Relaxed structures: Co2Sn3Pb

Hydrostatic pressure was applied to Co2Sn3Pb. The atoms and the lattice relaxed at each pressure.

Co2Sn3Pb (Fmm2), relaxed in MS0 (VASP):
{"group": "Fmm2", "cell": {"a": 5.412, "b": 9.057, "c": 8.934}, "sites": [["Co", "8b", 0.25, 0.25, 0.2545], ["Pb", "4a", 0, 0, 0.1622], ["Sn", "4a", 0, 0, 0.8275], ["Sn", "8c", 0, 0.1678, 0.5006]]}

Co2Sn3Pb (Fmm2), relaxed in r2SCAN+SOC (our DFT code):
{"group": "Fmm2", "cell": {"a": 5.499, "b": 9.066, "c": 8.972}, "sites": [["Co", "8b", 0.25, 0.25, 0.2547], ["Pb", "4a", 0, 0, 0.1622], ["Sn", "4a", 0, 0, 0.8274], ["Sn", "8c", 0, 0.1672, 0.5005]]}

Co2Sn3Pb (Fmm2), relaxed in HISS+SOC (our DFT code):
{"group": "Fmm2", "cell": {"a": 5.437, "b": 8.927, "c": 8.85}, "sites": [["Co", "8b", 0.25, 0.25, 0.2549], ["Pb", "4a", 0, 0, 0.1633], ["Sn", "4a", 0, 0, 0.8262], ["Sn", "8c", 0, 0.1687, 0.5003]]}

Co2Sn3Pb (Fmm2), at 2 GPa, relaxed in r2SCAN (our DFT code):
{"group": "Fmm2", "cell": {"a": 5.459, "b": 9.031, "c": 8.925}, "sites": [["Co", "8b", 0.25, 0.25, 0.2546], ["Pb", "4a", 0, 0, 0.1619], ["Sn", "4a", 0, 0, 0.8276], ["Sn", "8c", 0, 0.1669, 0.5007]]}

Co2Sn3Pb (Fmm2), at 2 GPa, relaxed in PBEsol (our DFT code):
{"group": "Fmm2", "cell": {"a": 5.428, "b": 8.977, "c": 8.877}, "sites": [["Co", "8b", 0.25, 0.25, 0.2541], ["Pb", "4a", 0, 0, 0.162], ["Sn", "4a", 0, 0, 0.8286], ["Sn", "8c", 0, 0.1665, 0.5006]]}

Co2Sn3Pb (Fmm2), at 2 GPa, relaxed in r2SCAN+SOC (our DFT code):
{"group": "Fmm2", "cell": {"a": 5.463, "b": 9.01, "c": 8.925}, "sites": [["Co", "8b", 0.25, 0.25, 0.2545], ["Pb", "4a", 0, 0, 0.1621], ["Sn", "4a", 0, 0, 0.8279], ["Sn", "8c", 0, 0.1669, 0.5005]]}

Co2Sn3Pb (Fmm2), at 2 GPa, relaxed in HISS+SOC (our DFT code):
{"group": "Fmm2", "cell": {"a": 5.408, "b": 8.879, "c": 8.804}, "sites": [["Co", "8b", 0.25, 0.25, 0.2547], ["Pb", "4a", 0, 0, 0.1631], ["Sn", "4a", 0, 0, 0.8267], ["Sn", "8c", 0, 0.1683, 0.5004]]}

Co2Sn3Pb (Fmm2), at 4 GPa, relaxed in r2SCAN (our DFT code):
{"group": "Fmm2", "cell": {"a": 5.427, "b": 8.979, "c": 8.882}, "sites": [["Co", "8b", 0.25, 0.25, 0.2544], ["Pb", "4a", 0, 0, 0.1619], ["Sn", "4a", 0, 0, 0.8281], ["Sn", "8c", 0, 0.1667, 0.5006]]}

Co2Sn3Pb (Fmm2), at 4 GPa, relaxed in PBEsol (our DFT code):
{"group": "Fmm2", "cell": {"a": 5.396, "b": 8.927, "c": 8.835}, "sites": [["Co", "8b", 0.25, 0.25, 0.254], ["Pb", "4a", 0, 0, 0.1619], ["Sn", "4a", 0, 0, 0.829], ["Sn", "8c", 0, 0.1662, 0.5006]]}

Co2Sn3Pb (Fmm2), at 4 GPa, relaxed in r2SCAN+SOC (our DFT code):
{"group": "Fmm2", "cell": {"a": 5.43, "b": 8.959, "c": 8.88}, "sites": [["Co", "8b", 0.25, 0.25, 0.2543], ["Pb", "4a", 0, 0, 0.162], ["Sn", "4a", 0, 0, 0.8284], ["Sn", "8c", 0, 0.1667, 0.5005]]}

Co2Sn3Pb (Fmm2), at 4 GPa, relaxed in HISS+SOC (our DFT code):
{"group": "Fmm2", "cell": {"a": 5.379, "b": 8.835, "c": 8.764}, "sites": [["Co", "8b", 0.25, 0.25, 0.2546], ["Pb", "4a", 0, 0, 0.163], ["Sn", "4a", 0, 0, 0.8271], ["Sn", "8c", 0, 0.168, 0.5004]]}

Co2Sn3Pb (Fmm2), at 6 GPa, relaxed in r2SCAN (our DFT code):
{"group": "Fmm2", "cell": {"a": 5.397, "b": 8.931, "c": 8.841}, "sites": [["Co", "8b", 0.25, 0.25, 0.2542], ["Pb", "4a", 0, 0, 0.1618], ["Sn", "4a", 0, 0, 0.8284], ["Sn", "8c", 0, 0.1665, 0.5006]]}

Co2Sn3Pb (Fmm2), at 6 GPa, relaxed in PBEsol (our DFT code):
{"group": "Fmm2", "cell": {"a": 5.367, "b": 8.881, "c": 8.795}, "sites": [["Co", "8b", 0.25, 0.25, 0.2538], ["Pb", "4a", 0, 0, 0.1618], ["Sn", "4a", 0, 0, 0.8294], ["Sn", "8c", 0, 0.1661, 0.5006]]}

Co2Sn3Pb (Fmm2), at 6 GPa, relaxed in r2SCAN+SOC (our DFT code):
{"group": "Fmm2", "cell": {"a": 5.4, "b": 8.912, "c": 8.839}, "sites": [["Co", "8b", 0.25, 0.25, 0.2541], ["Pb", "4a", 0, 0, 0.162], ["Sn", "4a", 0, 0, 0.8287], ["Sn", "8c", 0, 0.1665, 0.5005]]}

Co2Sn3Pb (Fmm2), at 6 GPa, relaxed in HISS+SOC (our DFT code):
{"group": "Fmm2", "cell": {"a": 5.353, "b": 8.794, "c": 8.728}, "sites": [["Co", "8b", 0.25, 0.25, 0.2544], ["Pb", "4a", 0, 0, 0.1629], ["Sn", "4a", 0, 0, 0.8275], ["Sn", "8c", 0, 0.1678, 0.5004]]}

Co2Sn3Pb (Fmm2), at 8 GPa, relaxed in r2SCAN (our DFT code):
{"group": "Fmm2", "cell": {"a": 5.37, "b": 8.888, "c": 8.803}, "sites": [["Co", "8b", 0.25, 0.25, 0.2541], ["Pb", "4a", 0, 0, 0.1618], ["Sn", "4a", 0, 0, 0.8288], ["Sn", "8c", 0, 0.1664, 0.5006]]}

Co2Sn3Pb (Fmm2), at 8 GPa, relaxed in PBEsol (our DFT code):
{"group": "Fmm2", "cell": {"a": 5.341, "b": 8.839, "c": 8.758}, "sites": [["Co", "8b", 0.25, 0.25, 0.2537], ["Pb", "4a", 0, 0, 0.1618], ["Sn", "4a", 0, 0, 0.8297], ["Sn", "8c", 0, 0.1659, 0.5005]]}

Co2Sn3Pb (Fmm2), at 8 GPa, relaxed in MS0 (VASP):
{"group": "Fmm2", "cell": {"a": 5.298, "b": 8.863, "c": 8.768}, "sites": [["Co", "8b", 0.25, 0.25, 0.2541], ["Pb", "4a", 0, 0, 0.1616], ["Sn", "4a", 0, 0, 0.8291], ["Sn", "8c", 0, 0.1666, 0.5006]]}

Co2Sn3Pb (Fmm2), at 8 GPa, relaxed in r2SCAN+SOC (our DFT code):
{"group": "Fmm2", "cell": {"a": 5.373, "b": 8.869, "c": 8.801}, "sites": [["Co", "8b", 0.25, 0.25, 0.254], ["Pb", "4a", 0, 0, 0.1619], ["Sn", "4a", 0, 0, 0.8291], ["Sn", "8c", 0, 0.1663, 0.5005]]}

Co2Sn3Pb (Fmm2), at 8 GPa, relaxed in HISS+SOC (our DFT code):
{"group": "Fmm2", "cell": {"a": 5.328, "b": 8.755, "c": 8.693}, "sites": [["Co", "8b", 0.25, 0.25, 0.2542], ["Pb", "4a", 0, 0, 0.1628], ["Sn", "4a", 0, 0, 0.8279], ["Sn", "8c", 0, 0.1676, 0.5004]]}

Co2Sn3Pb (Fmm2), at 8 GPa, relaxed in HSE06 (our DFT code):
{"group": "Fmm2", "cell": {"a": 5.351, "b": 8.827, "c": 8.75}, "sites": [["Co", "8b", 0.25, 0.25, 0.2543], ["Pb", "4a", 0, 0, 0.1621], ["Sn", "4a", 0, 0, 0.8282], ["Sn", "8c", 0, 0.167, 0.5006]]}

Co2Sn3Pb (Fmm2), at 8 GPa, relaxed in LDA (CP2K):
{"group": "Fmm2", "cell": {"a": 5.294, "b": 8.747, "c": 8.684}, "sites": [["Co", "8b", 0.25, 0.25, 0.2532], ["Pb", "4a", 0, 0, 0.1616], ["Sn", "4a", 0, 0, 0.8313], ["Sn", "8c", 0, 0.1651, 0.5004]]}
